Relaxed structures: MgZn2O3

Shear strain was applied to MgZn2O3 between [010] and [100]. The strain is the decrease of the right angle between them, in hundredths of a radian. Indices refer to the conventional cell of the ordered crystal (Cmc21). On the hexagonal axes of the simpler crystal in which Mg and Zn aren't told apart, [010] is of the type <10-10> and [100] is of the type <11-20>. Only the atoms relaxed in the strained cells.

MgZn2O3 (Cmc21), relaxed in LDA (Quantum ESPRESSO):
{"group": "Cmc2_1", "cell": {"a": 9.61, "b": 5.549, "c": 5.13}, "sites": [["Mg", "4a", 0, 0.1692, 0.5008], ["O", "4a", 0, 0.1639, 0.8814], ["O", "8b", 0.1665, 0.3346, 0.3806], ["Zn", "8b", 0.1668, 0.3319, 0.9988]]}

MgZn2O3 (Cmc21), +1.5% shear strain between [010] and [100], relaxed in LDA (Quantum ESPRESSO):
{"group": "P2_1", "cell": {"a": 5.513, "b": 5.13, "c": 5.549, "beta": 119.36}, "sites": [["Mg", "2a", 0.4992, 0.4992, 0.3304], ["O", "2a", 0.1652, 0.1193, 0.6672], ["O", "2a", 0.169, 0.6194, 0.9999], ["O", "2a", 0.4982, 0.1186, 0.3352], ["Zn", "2a", 0.1653, 0.5012, 0.6647], ["Zn", "2a", 0.1675, 0.0013, 0.002]]}

MgZn2O3 (Cmc21), +3% shear strain between [010] and [100], relaxed in LDA (Quantum ESPRESSO):
{"group": "P2_1", "cell": {"a": 5.477, "b": 5.13, "c": 5.55, "beta": 118.71}, "sites": [["Mg", "2a", 0.4984, 0.4993, 0.33], ["O", "2a", 0.1632, 0.1192, 0.6663], ["O", "2a", 0.1709, 0.6195, 0.0007], ["O", "2a", 0.4963, 0.1186, 0.3343], ["Zn", "2a", 0.1642, 0.5012, 0.6644], ["Zn", "2a", 0.1686, 0.0014, 0.0027]]}

MgZn2O3 (Cmc21), +4.5% shear strain between [010] and [100], relaxed in LDA (Quantum ESPRESSO):
{"group": "P2_1", "cell": {"a": 5.441, "b": 5.13, "c": 5.551, "beta": 118.06}, "sites": [["Mg", "2a", 0.4976, 0.4993, 0.3296], ["O", "2a", 0.1613, 0.1191, 0.6656], ["O", "2a", 0.1728, 0.6196, 0.0015], ["O", "2a", 0.4945, 0.1185, 0.3336], ["Zn", "2a", 0.1631, 0.5011, 0.664], ["Zn", "2a", 0.1696, 0.0014, 0.0034]]}
